Computed properties of BaSeP2O8 (C2/m)

BaSeP2O8 was built from BaTeP2O8 (C2/m) by replacing Te by Se.

How was it computed?
The geometry is from HSE06 (VASP, 520 eV cutoff) under symmetry constraints. Values from r2SCAN (VASP), the machine-learned potential MACE-MPA-0 and MS0 (VASP) follow a separate relaxation.

Computing times, on virtual CPUs of a shared Intel Xeon server
Method | k-points | One run
HSE06 (VASP) | 3×3×2 | 7.2 min on 4 CPUs
r2SCAN (VASP) | 5×5×3 | 4.7 min on 1 CPU
MS0 (VASP) | 5×5×3 | 3.4 min on 2 CPUs
r2SCANh (VASP) | 3×3×2 | 2.2 min on 8 CPUs
HSE06+BSE (VASP) | 6×6×3 | 25 min on 16 CPUs
MACE-MPA-0 | n/a | under 1 s on 1 CPU
One run is the wall time to compute the 12-atom cell from scratch, at fixed geometry with those k-points, plus any analysis of its bands, orbitals and charges, which differs between methods. Semilocal runs correct the energies, forces and stresses of HSE06 (VASP) for a coarse k-mesh, and a single run's time leaves them out. The time of a method with +BSE in its name includes its semilocal bands and screening, but not the run whose gap it borrows.

The formation energy's elemental references include orthorhombic P. MS0 is the first meta-GGA “made simple”. MS0 typically makes a semiconductor's gap 0.6 eV too narrow. The HSE06 k-mesh is coarse, which can put its gap about 0.05 eV off.

Where are the atoms?
{"space_group": "C2/m (No. 12)", "abc_angstrom": [8.165, 5.227, 7.896], "angles": [90, 94.66, 90], "sites": [["O", "4i", 0.2369, 0, 0.5567], ["O", "4i", 0.6908, 0, 0.1187], ["O", "8j", 0.0221, 0.2591, 0.3109], ["P", "4i", 0.6316, 0, 0.2943], ["Se", "2c", 0, 0, 0.5], ["Ba", "2a", 0, 0, 0]]}

P has 4 O at 1.51 to 1.56 Å; Se has 6 O at 1.95 to 2.03 Å.

What does the calculation predict?
Property | HSE06 | r2SCAN | MACE-MPA-0 | MS0
Band gap (eV) | 4.40 | 3.41 | n/a | 3.35
Formation energy (eV/atom) | −2.086 | −2.181 | −2.163 | −2.161
Volume per atom (Å³) | 13.99 | 13.84 | 14.62 | 14.04
Bulk modulus (GPa) | n/a | n/a | 66 | n/a

In HSE06 the gap is indirect. TASK in the program GPAW has no result, as it didn't converge within the allowed steps. Excitons were added by the Bethe-Salpeter equation (HSE06+BSE, in VASP), on r2SCAN bands moved rigidly to the gap of HSE06. In tests, such excitons' binding energies lay 10 to 90% above those of published calculations. The ions are held still. In a polar crystal their screening weakens the real binding, at times severalfold if it is well under 1 eV. The equation's k-mesh and limited bands can put its refractive index 5% off, or 10% near the absorption edge. HSE06's gap is often 1 to 3 eV too narrow in a wide-gap crystal, and about 1 eV in a thin film, which puts the excitons too low by as much, and an index up to 15% too high. In HSE06+BSE, the lowest direct exciton's binding energy is 0.84 eV, the lowest bright exciton's energy is 3.73 eV and the mean refractive index at 589 nm is 1.98. The binding energy counts from the smallest direct gap, and that exciton is bright.

What is known of its stability?
At 0 K, MACE-MPA-0 finds it unstable, with imaginary vibration at the zone centre (down to 73i cm⁻¹).